Relaxed structures: VSnS4

In VSnS4, every V atom was replaced by Ti, Mo, Ta or W. Each began in the structure of VSnS4, and the atoms and the lattice relaxed within its symmetry.

VSnS4 (Cmmm), spin-polarized, unstable to distortion according to a learned potential, relaxed in PBE (SIESTA):
{"group": "Cmmm", "cell": {"a": 8.224, "b": 8.224, "c": 3.808}, "sites": [["S", "4g", 0.2098, 0.5, 0], ["S", "4j", 0, 0.1776, 0.5], ["Sn", "2c", 0, 0.5, 0.5], ["V", "2a", 0, 0, 0]]}

TiSnS4 (Cmmm), unstable to distortion according to a learned potential, relaxed in PBEsol (VASP):
{"group": "Cmmm", "cell": {"a": 8.276, "b": 8.386, "c": 3.633}, "sites": [["S", "4g", 0.2055, 0.5, 0], ["S", "4j", 0, 0.1858, 0.5], ["Sn", "2c", 0, 0.5, 0.5], ["Ti", "2a", 0, 0, 0]]}

TiSnS4 (Cmmm), unstable to distortion according to a learned potential, relaxed in PBE (SIESTA):
{"group": "Cmmm", "cell": {"a": 8.414, "b": 8.538, "c": 3.717}, "sites": [["S", "4g", 0.2059, 0.5, 0], ["S", "4j", 0, 0.1832, 0.5], ["Sn", "2c", 0, 0.5, 0.5], ["Ti", "2a", 0, 0, 0]]}

MoSnS4 (Cmmm), unstable to distortion according to a learned potential, relaxed in PBE (SIESTA):
{"group": "Cmmm", "cell": {"a": 8.189, "b": 8.227, "c": 3.919}, "sites": [["Mo", "2a", 0, 0, 0], ["S", "4h", 0.1775, 0, 0.5], ["S", "4i", 0, 0.2892, 0], ["Sn", "2c", 0, 0.5, 0.5]]}

TaSnS4 (Cmmm), unstable to distortion according to a learned potential, relaxed in PBE (SIESTA):
{"group": "Cmmm", "cell": {"a": 8.459, "b": 8.675, "c": 3.77}, "sites": [["S", "4g", 0.2123, 0.5, 0], ["S", "4j", 0, 0.1853, 0.5], ["Sn", "2c", 0, 0.5, 0.5], ["Ta", "2a", 0, 0, 0]]}

WSnS4 (Cmmm), unstable to distortion according to a learned potential, relaxed in PBE (SIESTA):
{"group": "Cmmm", "cell": {"a": 8.231, "b": 8.237, "c": 3.913}, "sites": [["S", "4h", 0.1774, 0, 0.5], ["S", "4i", 0, 0.2871, 0], ["Sn", "2c", 0, 0.5, 0.5], ["W", "2a", 0, 0, 0]]}

MoSnS4 (Cmmm), held on the lattice of VSnS4, spin-polarized, relaxed in PBEsol (VASP):
{"group": "Cmmm", "cell": {"a": 8.041, "b": 8.058, "c": 3.734}, "sites": [["Mo", "2a", 0, 0, 0], ["S", "4h", 0.185, 0, 0.5], ["S", "4i", 0, 0.2912, 0], ["Sn", "2c", 0, 0.5, 0.5]]}

MoSnS4 (Cmmm), held on the lattice of VSnS4, spin-polarized, relaxed in PBE (SIESTA):
{"group": "Cmmm", "cell": {"a": 8.224, "b": 8.224, "c": 3.807}, "sites": [["Mo", "2a", 0, 0, 0], ["S", "4g", 0.2098, 0.5, 0], ["S", "4j", 0, 0.1826, 0.5], ["Sn", "2c", 0, 0.5, 0.5]]}
